Relaxed structures: Mg2SiO4

In Mg2SiO4, one Mg atom in 12 (site 1 of 2) was replaced by Na, Mn or Ga. All runs used one cell of 42 atoms, in which the atoms and the lattice relaxed.

Mg2SiO4 (P-3m1), relaxed in GAM (VASP):
{"group": "P-3m1", "cell": {"a": 6.02, "c": 4.808}, "sites": [["Mg", "1a", 0, 0, 0], ["Mg", "3f", 0, 0.5, 0.5], ["O", "2d", "1/3", "2/3", 0.7377], ["O", "6i", 0.1902, 0.3804, 0.2233], ["Si", "2d", "1/3", "2/3", 0.0734]]}

Na substituting for Mg (site 1 of 2) in Mg2SiO4 (P-3m1), 1 in 12, spin-polarized, relaxed in r2SCAN (our DFT code):
{"group": "R-3", "cell": {"a": 10.444, "c": 14.346}, "sites": [["Mg", "6c", 0, 0, 0.3314], ["Mg", "9d", 0, 0.5, 0.5], ["Mg", "18f", 0.0008, 0.5024, 0.168], ["Na", "3a", 0, 0, 0], ["O", "18f", 0.0013, 0.336, 0.2452], ["O", "18f", 0.0014, 0.8003, 0.9223], ["O", "18f", 0.0045, 0.8163, 0.2592], ["O", "18f", 0.0055, 0.1904, 0.4063], ["Si", "18f", 0.0018, 0.6625, 0.9755]]}

Na substituting for Mg (site 1 of 2) in Mg2SiO4 (P-3m1), 1 in 12, spin-polarized, relaxed in PBEsol (our DFT code):
{"group": "R-3", "cell": {"a": 10.464, "c": 14.383}, "sites": [["Mg", "6c", 0, 0, 0.3314], ["Mg", "9d", 0, 0.5, 0.5], ["Mg", "18f", 0.001, 0.5026, 0.1681], ["Na", "3a", 0, 0, 0], ["O", "18f", 0.0013, 0.332, 0.578], ["O", "18f", 0.0015, 0.8004, 0.9224], ["O", "18f", 0.0048, 0.8171, 0.2591], ["O", "18f", 0.0058, 0.1899, 0.4062], ["Si", "18f", 0.0019, 0.6621, 0.9757]]}

Na substituting for Mg (site 1 of 2) in Mg2SiO4 (P-3m1), 1 in 12, spin-polarized, relaxed in GAM (VASP):
{"group": "R-3", "cell": {"a": 10.602, "c": 14.441}, "sites": [["Mg", "6c", 0, 0, 0.3306], ["Mg", "9d", 0, 0.5, 0.5], ["Mg", "18f", 0.0007, 0.5026, 0.1681], ["Na", "3a", 0, 0, 0], ["O", "18f", 0.0015, 0.3366, 0.2464], ["O", "18f", 0.0021, 0.7981, 0.9219], ["O", "18f", 0.0047, 0.8153, 0.259], ["O", "18f", 0.0062, 0.1929, 0.4064], ["Si", "18f", 0.0025, 0.6625, 0.9752]]}

Na substituting for Mg (site 1 of 2) in Mg2SiO4 (P-3m1), 1 in 12, spin-polarized, relaxed in r2SCAN+rVV10 (our DFT code):
{"group": "R-3", "cell": {"a": 10.4, "c": 14.328}, "sites": [["Mg", "6c", 0, 0, 0.3317], ["Mg", "9d", 0, 0.5, 0.5], ["Mg", "18f", 0.0008, 0.5023, 0.1679], ["Na", "3a", 0, 0, 0], ["O", "18f", 0.0012, 0.3358, 0.245], ["O", "18f", 0.0013, 0.8011, 0.9225], ["O", "18f", 0.0044, 0.8165, 0.2592], ["O", "18f", 0.0053, 0.1897, 0.4063], ["Si", "18f", 0.0016, 0.6626, 0.9756]]}

Mn substituting for Mg (site 1 of 2) in Mg2SiO4 (P-3m1), 1 in 12, spin-polarized, relaxed in r2SCAN (our DFT code):
{"group": "R-3", "cell": {"a": 10.339, "c": 14.326}, "sites": [["Mg", "6c", 0, 0, 0.3327], ["Mg", "9d", 0, 0.5, 0.5], ["Mg", "18f", 0.0009, 0.501, 0.1671], ["Mn", "3a", 0, 0, 0], ["O", "18f", 0.0002, 0.8082, 0.9247], ["O", "18f", 0.0003, 0.334, 0.2452], ["O", "18f", 0.0013, 0.8128, 0.2586], ["O", "18f", 0.0015, 0.1889, 0.4075], ["Si", "18f", 0.0005, 0.6648, 0.9755]]}

Mn substituting for Mg (site 1 of 2) in Mg2SiO4 (P-3m1), 1 in 12, spin-polarized, relaxed in PBEsol (our DFT code):
{"group": "R-3", "cell": {"a": 10.344, "c": 14.366}, "sites": [["Mg", "6c", 0, 0, 0.3328], ["Mg", "9d", 0, 0.5, 0.5], ["Mg", "18f", 0.0007, 0.5007, 0.1671], ["Mn", "3a", 0, 0, 0], ["O", "18f", 0.0002, 0.3331, 0.5778], ["O", "18f", 0.0002, 0.8093, 0.925], ["O", "18f", 0.0011, 0.8131, 0.2587], ["O", "18f", 0.0012, 0.1882, 0.4075], ["Si", "18f", 0.0003, 0.665, 0.9758]]}

Mn substituting for Mg (site 1 of 2) in Mg2SiO4 (P-3m1), 1 in 12, spin-polarized, relaxed in GAM (VASP):
{"group": "R-3", "cell": {"a": 10.49, "c": 14.423}, "sites": [["Mg", "6c", 0, 0, 0.3324], ["Mg", "9d", 0, 0.5, 0.5], ["Mg", "18f", 0.001, 0.5012, 0.1671], ["Mn", "3a", 0, 0, 0], ["O", "18f", 0.0004, 0.3342, 0.2462], ["O", "18f", 0.0004, 0.806, 0.9243], ["O", "18f", 0.0014, 0.8112, 0.2585], ["O", "18f", 0.0018, 0.1909, 0.4076], ["Si", "18f", 0.0007, 0.6647, 0.9752]]}

Mn substituting for Mg (site 1 of 2) in Mg2SiO4 (P-3m1), 1 in 12, spin-polarized, relaxed in r2SCAN+rVV10 (our DFT code):
{"group": "R-3", "cell": {"a": 10.301, "c": 14.308}, "sites": [["Mg", "6c", 0, 0, 0.3327], ["Mg", "9d", 0, 0.5, 0.5], ["Mg", "18f", 0.0009, 0.501, 0.1671], ["Mn", "3a", 0, 0, 0], ["O", "18f", 0.0002, 0.8086, 0.9247], ["O", "18f", 0.0003, 0.334, 0.245], ["O", "18f", 0.0013, 0.8133, 0.2586], ["O", "18f", 0.0015, 0.1884, 0.4075], ["Si", "18f", 0.0005, 0.6648, 0.9756]]}

Ga substituting for Mg (site 1 of 2) in Mg2SiO4 (P-3m1), 1 in 12, spin-polarized, relaxed in r2SCAN (our DFT code):
{"group": "R-3", "cell": {"a": 10.377, "c": 14.332}, "sites": [["Ga", "3a", 0, 0, 0], ["Mg", "6c", 0, 0, 0.3322], ["Mg", "9d", 0, 0.5, 0.5], ["Mg", "18f", 0.0014, 0.5014, 0.1673], ["O", "18f", 0.0003, 0.806, 0.9238], ["O", "18f", 0.0004, 0.3343, 0.2453], ["O", "18f", 0.0021, 0.8134, 0.2585], ["O", "18f", 0.0024, 0.1892, 0.4074], ["Si", "18f", 0.0007, 0.6636, 0.9754]]}

Ga substituting for Mg (site 1 of 2) in Mg2SiO4 (P-3m1), 1 in 12, spin-polarized, relaxed in PBEsol (our DFT code):
{"group": "R-3", "cell": {"a": 10.387, "c": 14.374}, "sites": [["Ga", "3a", 0, 0, 0], ["Mg", "6c", 0, 0, 0.3322], ["Mg", "9d", 0, 0.5, 0.5], ["Mg", "18f", 0.0013, 0.5013, 0.1672], ["O", "18f", 0.0003, 0.8067, 0.9239], ["O", "18f", 0.0004, 0.3343, 0.2447], ["O", "18f", 0.002, 0.8138, 0.2586], ["O", "18f", 0.0023, 0.1886, 0.4073], ["Si", "18f", 0.0006, 0.6636, 0.9757]]}

Ga substituting for Mg (site 1 of 2) in Mg2SiO4 (P-3m1), 1 in 12, spin-polarized, relaxed in GAM (VASP):
{"group": "R-3", "cell": {"a": 10.54, "c": 14.429}, "sites": [["Ga", "3a", 0, 0, 0], ["Mg", "6c", 0, 0, 0.3317], ["Mg", "9d", 0, 0.5, 0.5], ["Mg", "18f", 0.0016, 0.5018, 0.1674], ["O", "18f", 0.0006, 0.8031, 0.9232], ["O", "18f", 0.0006, 0.3348, 0.2464], ["O", "18f", 0.0024, 0.8121, 0.2583], ["O", "18f", 0.003, 0.1914, 0.4074], ["Si", "18f", 0.0011, 0.6631, 0.9751]]}

Ga substituting for Mg (site 1 of 2) in Mg2SiO4 (P-3m1), 1 in 12, spin-polarized, relaxed in r2SCAN+rVV10 (our DFT code):
{"group": "R-3", "cell": {"a": 10.338, "c": 14.313}, "sites": [["Ga", "3a", 0, 0, 0], ["Mg", "6c", 0, 0, 0.3322], ["Mg", "9d", 0, 0.5, 0.5], ["Mg", "18f", 0.0014, 0.5015, 0.1673], ["O", "18f", 0.0003, 0.8064, 0.9239], ["O", "18f", 0.0004, 0.3343, 0.2451], ["O", "18f", 0.0021, 0.8139, 0.2585], ["O", "18f", 0.0024, 0.1886, 0.4074], ["Si", "18f", 0.0007, 0.6635, 0.9756]]}
